Relaxed structures: Ga4AsSb3

Biaxial strain was applied to Ga4AsSb3 in the (0001) plane. Positive strain is tensile. Indices refer to the conventional cell of the ordered crystal (R3m). On the cubic axes of the simpler crystal in which As and Sb aren't told apart, (0001) is of the type {111}. The atoms and the rest of the lattice relaxed, so that the only stress is the imposed one.

Ga4AsSb3 (R3m), relaxed in PBEsol (VASP):
{"group": "R3m", "cell": {"a": 4.252, "c": 83.065}, "sites": [["As", "3a", 0, 0, 0.3443], ["As", "3a", 0, 0, 0.468], ["Ga", "3a", 0, 0, 0.0026], ["Ga", "3a", 0, 0, 0.1263], ["Ga", "3a", 0, 0, 0.25], ["Ga", "3a", 0, 0, 0.3738], ["Ga", "3a", 0, 0, 0.4975], ["Ga", "3a", 0, 0, 0.6262], ["Ga", "3a", 0, 0, 0.75], ["Ga", "3a", 0, 0, 0.8737], ["Sb", "3a", 0, 0, 0.0943], ["Sb", "3a", 0, 0, 0.2182], ["Sb", "3a", 0, 0, 0.5944], ["Sb", "3a", 0, 0, 0.7182], ["Sb", "3a", 0, 0, 0.842], ["Sb", "3a", 0, 0, 0.9705]]}

Ga4AsSb3 (R3m), +1.5% biaxial strain in the (0001) plane, relaxed in PBEsol (VASP):
{"group": "R3m", "cell": {"a": 4.316, "c": 82.399}, "sites": [["As", "3a", 0, 0, 0.3442], ["As", "3a", 0, 0, 0.468], ["Ga", "3a", 0, 0, 0.0026], ["Ga", "3a", 0, 0, 0.1264], ["Ga", "3a", 0, 0, 0.2501], ["Ga", "3a", 0, 0, 0.374], ["Ga", "3a", 0, 0, 0.4978], ["Ga", "3a", 0, 0, 0.6263], ["Ga", "3a", 0, 0, 0.7501], ["Ga", "3a", 0, 0, 0.8739], ["Sb", "3a", 0, 0, 0.0941], ["Sb", "3a", 0, 0, 0.218], ["Sb", "3a", 0, 0, 0.5942], ["Sb", "3a", 0, 0, 0.7181], ["Sb", "3a", 0, 0, 0.8419], ["Sb", "3a", 0, 0, 0.9703]]}

Ga4AsSb3 (R3m), +1.5% biaxial strain in the (0001) plane, relaxed in PBE+D3(BJ) (CP2K):
{"group": "R3m", "cell": {"a": 4.343, "c": 82.948}, "sites": [["As", "3a", 0, 0, 0.532], ["As", "3a", 0, 0, 0.656], ["Ga", "3a", 0, 0, 0.1261], ["Ga", "3a", 0, 0, 0.2498], ["Ga", "3a", 0, 0, 0.3738], ["Ga", "3a", 0, 0, 0.5021], ["Ga", "3a", 0, 0, 0.6261], ["Ga", "3a", 0, 0, 0.7497], ["Ga", "3a", 0, 0, 0.8738], ["Ga", "3a", 0, 0, 0.9974], ["Sb", "3a", 0, 0, 0.0297], ["Sb", "3a", 0, 0, 0.1581], ["Sb", "3a", 0, 0, 0.2819], ["Sb", "3a", 0, 0, 0.4058], ["Sb", "3a", 0, 0, 0.7819], ["Sb", "3a", 0, 0, 0.9059]]}

Ga4AsSb3 (R3m), +3% biaxial strain in the (0001) plane, relaxed in PBEsol (VASP):
{"group": "R3m", "cell": {"a": 4.38, "c": 81.836}, "sites": [["As", "3a", 0, 0, 0.3441], ["As", "3a", 0, 0, 0.4679], ["Ga", "3a", 0, 0, 0.0027], ["Ga", "3a", 0, 0, 0.1265], ["Ga", "3a", 0, 0, 0.2503], ["Ga", "3a", 0, 0, 0.3741], ["Ga", "3a", 0, 0, 0.4979], ["Ga", "3a", 0, 0, 0.6265], ["Ga", "3a", 0, 0, 0.7502], ["Ga", "3a", 0, 0, 0.8741], ["Sb", "3a", 0, 0, 0.094], ["Sb", "3a", 0, 0, 0.2179], ["Sb", "3a", 0, 0, 0.5941], ["Sb", "3a", 0, 0, 0.7179], ["Sb", "3a", 0, 0, 0.8418], ["Sb", "3a", 0, 0, 0.9701]]}

Ga4AsSb3 (R3m), +4.5% biaxial strain in the (0001) plane, relaxed in PBEsol (VASP):
{"group": "R3m", "cell": {"a": 4.444, "c": 81.299}, "sites": [["As", "3a", 0, 0, 0.5322], ["As", "3a", 0, 0, 0.656], ["Ga", "3a", 0, 0, 0.1258], ["Ga", "3a", 0, 0, 0.2496], ["Ga", "3a", 0, 0, 0.3734], ["Ga", "3a", 0, 0, 0.5019], ["Ga", "3a", 0, 0, 0.6257], ["Ga", "3a", 0, 0, 0.7496], ["Ga", "3a", 0, 0, 0.8735], ["Ga", "3a", 0, 0, 0.9973], ["Sb", "3a", 0, 0, 0.03], ["Sb", "3a", 0, 0, 0.1583], ["Sb", "3a", 0, 0, 0.2822], ["Sb", "3a", 0, 0, 0.406], ["Sb", "3a", 0, 0, 0.7822], ["Sb", "3a", 0, 0, 0.9062]]}

Ga4AsSb3 (R3m), +4.5% biaxial strain in the (0001) plane, other dimensions held, relaxed in PBEsol (VASP):
{"group": "R3m", "cell": {"a": 4.444, "c": 83.064}, "sites": [["As", "3a", 0, 0, 0.532], ["As", "3a", 0, 0, 0.6558], ["Ga", "3a", 0, 0, 0.126], ["Ga", "3a", 0, 0, 0.2498], ["Ga", "3a", 0, 0, 0.3736], ["Ga", "3a", 0, 0, 0.5021], ["Ga", "3a", 0, 0, 0.6259], ["Ga", "3a", 0, 0, 0.7498], ["Ga", "3a", 0, 0, 0.8736], ["Ga", "3a", 0, 0, 0.9974], ["Sb", "3a", 0, 0, 0.0299], ["Sb", "3a", 0, 0, 0.1582], ["Sb", "3a", 0, 0, 0.2821], ["Sb", "3a", 0, 0, 0.4059], ["Sb", "3a", 0, 0, 0.7821], ["Sb", "3a", 0, 0, 0.906]]}
